Relaxed structures: LaYCo4P4

Biaxial strain was applied to LaYCo4P4 in the (001) plane. Positive strain is tensile. Indices refer to the conventional cell of the ordered crystal (C2/m). On the tetragonal axes of the simpler crystal in which Y and La aren't told apart, (001) is of the type {101}. The atoms and the rest of the lattice relaxed, so that the only stress is the imposed one.

LaYCo4P4 (C2/m), -2% biaxial strain in the (001) plane, spin-polarized, relaxed in PBE (GPAW):
{"group": "C2/m", "cell": {"a": 10.211, "b": 3.822, "c": 7.873, "beta": 111.76}, "sites": [["Co", "4i", 0.2482, 0.5, 0.1213], ["Co", "4i", 0.25, 0.5, 0.6277], ["La", "2c", 0, 0, 0.5], ["P", "4i", 0.1289, 0.5, 0.8191], ["P", "4i", 0.1308, 0.5, 0.3117], ["Y", "2a", 0, 0, 0]]}

LaYCo4P4 (C2/m), -1% biaxial strain in the (001) plane, spin-polarized, relaxed in PBE (GPAW):
{"group": "C2/m", "cell": {"a": 10.315, "b": 3.861, "c": 7.838, "beta": 111.87}, "sites": [["Co", "4i", 0.2486, 0.5, 0.1217], ["Co", "4i", 0.2493, 0, 0.3719], ["La", "2c", 0, 0, 0.5], ["P", "4i", 0.1301, 0.5, 0.819], ["P", "4i", 0.132, 0.5, 0.3126], ["Y", "2a", 0, 0, 0]]}

LaYCo4P4 (C2/m), +1% biaxial strain in the (001) plane, spin-polarized, relaxed in PBE (GPAW):
{"group": "C2/m", "cell": {"a": 10.524, "b": 3.939, "c": 7.773, "beta": 112.04}, "sites": [["Co", "4i", 0.2479, 0, 0.3712], ["Co", "4i", 0.2496, 0.5, 0.1226], ["La", "2c", 0, 0, 0.5], ["P", "4i", 0.1327, 0.5, 0.8189], ["P", "4i", 0.1344, 0.5, 0.3139], ["Y", "2a", 0, 0, 0]]}

LaYCo4P4 (C2/m), +2% biaxial strain in the (001) plane, spin-polarized, relaxed in PBE (GPAW):
{"group": "C2/m", "cell": {"a": 10.628, "b": 3.978, "c": 7.741, "beta": 112.07}, "sites": [["Co", "4i", 0.2471, 0, 0.3708], ["Co", "4i", 0.2498, 0, 0.877], ["La", "2c", 0, 0, 0.5], ["P", "4i", 0.1341, 0.5, 0.8187], ["P", "4i", 0.1357, 0.5, 0.3145], ["Y", "2a", 0, 0, 0]]}

LaYCo4P4 (C2/m), +2% biaxial strain in the (001) plane, other dimensions held, spin-polarized, relaxed in PBE (GPAW):
{"group": "C2/m", "cell": {"a": 10.628, "b": 3.978, "c": 7.827, "beta": 112.36}, "sites": [["Co", "4i", 0.2474, 0, 0.3709], ["Co", "4i", 0.2494, 0.5, 0.1226], ["La", "2c", 0, 0, 0.5], ["P", "4i", 0.1347, 0.5, 0.8189], ["P", "4i", 0.1359, 0.5, 0.3146], ["Y", "2a", 0, 0, 0]]}
